Crystal record: HfWV2C4 (C2/m)

HfWV2C4 was derived from ZrWV2C4 (C2/m; itself made from VTaC2 by substitution) by replacing Zr by Hf.

Our DFT code relaxed the cell in r2SCAN, with our DFT code's soft PAW datasets, plane waves to 500 eV, Gaussian smearing of 0.1 eV. A copy was also relaxed with the hybrid HSE06 (our DFT code) and PBEsol (our DFT code).

Computing times, on virtual CPUs of a shared AMD EPYC server
Method | k-points | One run
r2SCAN (our DFT code) | 12×12×7 | 2 min on 1 CPU
PBEsol (our DFT code) | 12×12×7 | 76 s on 1 CPU
r2SCAN+D3(BJ) (our DFT code) | 12×12×7 | 62 s on 1 CPU
HSE06 (our DFT code) | 10×10×6 | 80 s on 6 CPUs
RPA@r2SCAN (VASP) | n/a | not given
One run is the wall time to compute the 8-atom cell from scratch, at fixed geometry with those k-points, plus any analysis of its bands, orbitals and charges, which differs between methods. The RPA's time for a cell covers about twenty starts of its program, on the primitive cell and several k-meshes, which count as one run.

The formation energy's elemental references include diamond-cubic C. HSE06 tends to make a metal's bands too wide and its moments too large, so a GGA is often nearer to measurement. The density of states is a broadened average over interpolated bands, and can be 20% or more from the value at the Fermi level itself.

The crystal is monoclinic, C2/m (No. 12), with a = 10.052 Å, b = 3.056 Å, c = 5.370 Å, β = 100.0°. Its sites are C 4i (0.3658, 0, 0.633), 4i (0.8700, 0, 0.116); V 4i (0.2475, 0, 0.235); Hf 2c (0, 0, 1/2); W 2b (0, 1/2, 0).

Property | Method and value
Formation energy (eV/atom) | r2SCAN gives −0.507, HSE06 gives −0.449, PBEsol gives −0.459
Volume per atom (Å³) | r2SCAN gives 10.15, HSE06 gives 9.99, PBEsol gives 9.95
Bulk modulus (GPa) | r2SCAN gives 295, PBEsol gives 307
Density of states at E_F (states/eV per atom) | r2SCAN gives 0.41, HSE06 gives 0.32, PBEsol gives 0.43
Shear modulus (GPa) | r2SCAN gives 197, PBEsol gives 200
Debye temperature from elasticity (K) | r2SCAN gives 661, PBEsol gives 664

It has no band gap in r2SCAN. It has none in HSE06 either.

At 0 K, PBEsol finds no imaginary vibration at the zone centre, though the machine-learned potential PET-OMat-S finds it unstable, with imaginary vibration in a supercell of 64 atoms (down to 41i cm⁻¹). The RPA's numerical error is about 5 meV per atom in a crystal with a clear gap and 15 in one without, or at times three times that, so it doesn't resolve smaller differences. In RPA@r2SCAN (VASP), at the r2SCAN geometry, this crystal's formation energy from the elements is −0.447 eV/atom.